Crystal record: HfGa2Al3 (P-4m2)

The starting structure is a calculated one from the Alexandria database (agm005890406).

Method
We optimised the atoms and lattice with plane-wave r2SCAN in our DFT code, keeping the symmetry. For comparison we relaxed it with the hybrid HSE06 (our DFT code), the machine-learned potential SevenNet-0 and TM (VASP).

Computing times, on virtual CPUs of a shared AMD EPYC server
Method | k-points | One run
r2SCAN (our DFT code) | 9×9×6 | 50 s on 1 CPU
r2SCAN (VASP) | 9×9×6 | not given
r2SCAN+SOC (our DFT code) | 9×9×6 | 2 min on 1 CPU
TM (VASP) | 9×9×6 | not given
HSE06 (our DFT code) | 7×7×5 | 71 s on 2 CPUs
HISS (our DFT code) | 7×7×5 | 79 s on 2 CPUs
SevenNet-0 | n/a | under 1 s on 1 CPU
One run is the wall time to compute the 6-atom cell from scratch, at fixed geometry with those k-points, plus any analysis of its bands, orbitals and charges, which differs between methods.

HSE06 tends to make a metal's bands too wide and its moments too large, so a GGA is often nearer to measurement. TM is Tao and Mo's meta-GGA, which comes from an expansion of the density matrix. The density of states is a broadened average over interpolated bands, and can be 20% or more from the value at the Fermi level itself.

Structure
The crystal is tetragonal (P-4m2). Its primitive cell in fractional coordinates:
a, b, c = 4.018, 4.018, 6.596 Å; α, β, γ = 90°, 90°, 90°
Al 0.5 0.5 0
Al 0 0.5 0.6829
Al 0.5 0 0.3171
Ga 0 0.5 0.3004
Ga 0.5 0 0.6996
Hf 0 0 0

Properties
Property | r2SCAN | HSE06 | SevenNet-0 | TM
Formation energy (eV/atom) | −0.228 | −0.236 | −0.233 | −0.218
Volume per atom (Å³) | 17.75 | 17.99 | 17.96 | 17.27
Density of states at E_F (states/eV per atom) | 0.34 | 0.26 | n/a | 0.38
Highest phonon at Γ (cm⁻¹) | 322 | 337 | 283 | n/a

It has no band gap in r2SCAN. It has none in HSE06 or HISS either.

Stability
At 0 K, r2SCAN finds no imaginary vibration at the zone centre, though PBEsol in our DFT code finds it unstable against strain.